TaNb2P3 (I4/mmm)

This crystal was modelled from TaNb2N3 (I4/mmm; itself made from NbN by substitution) by replacing N by P.

How was it computed?
Structure relaxed by PBEsol in the program VASP. Relaxed separately: the machine-learned potential SevenNet-l3i5.

Computing times, on virtual CPUs of a shared server
Method | k-points | One run
PBEsol (VASP) | 11×11×11 | 4.1 min on 1 CPU
LAK (VASP) | 11×11×11 | 5.2 min on 2 CPUs
SevenNet-l3i5 | n/a | under 1 s on 1 CPU
One run is the wall time to compute the 6-atom cell from scratch, at fixed geometry with those k-points, plus any analysis of its bands, orbitals and charges, which differs between methods.

A machine-learned potential finds that this structure, once disturbed, distorts and gains at least 134 meV per atom. The density of states is a broadened average over interpolated bands, and can be 20% or more from the value at the Fermi level itself. The formation energy's elemental references include orthorhombic P.

Where are the atoms?
The crystal is tetragonal (I4/mmm). Its primitive cell in POSCAR format:
TaNb2P3
1.0
0 -3.5473 0
-3.5473 0 0
1.7736 -1.7736 -7.5556
P Nb Ta
3 2 1
Direct
0.664 0.336 0.672
0 0 0
0.336 0.664 0.328
0.8276 0.1724 0.3448
0.1724 0.8276 0.6552
0.5 0.5 0

What does the calculation predict?
Property | Method and value
Formation energy (eV/atom) | PBEsol gives −0.622, SevenNet-l3i5 gives −0.711
Volume per atom (Å³) | PBEsol gives 15.85, SevenNet-l3i5 gives 16.76
Bulk modulus (GPa) | SevenNet-l3i5 gives 139
Density of states at E_F (states/eV per atom) | PBEsol gives 0.77

It has no band gap in PBEsol, and the states at the Fermi level are mainly Nb d and Ta d.

What is known of its stability?
At 0 K, SevenNet-l3i5 finds a vibration that is very soft or unstable.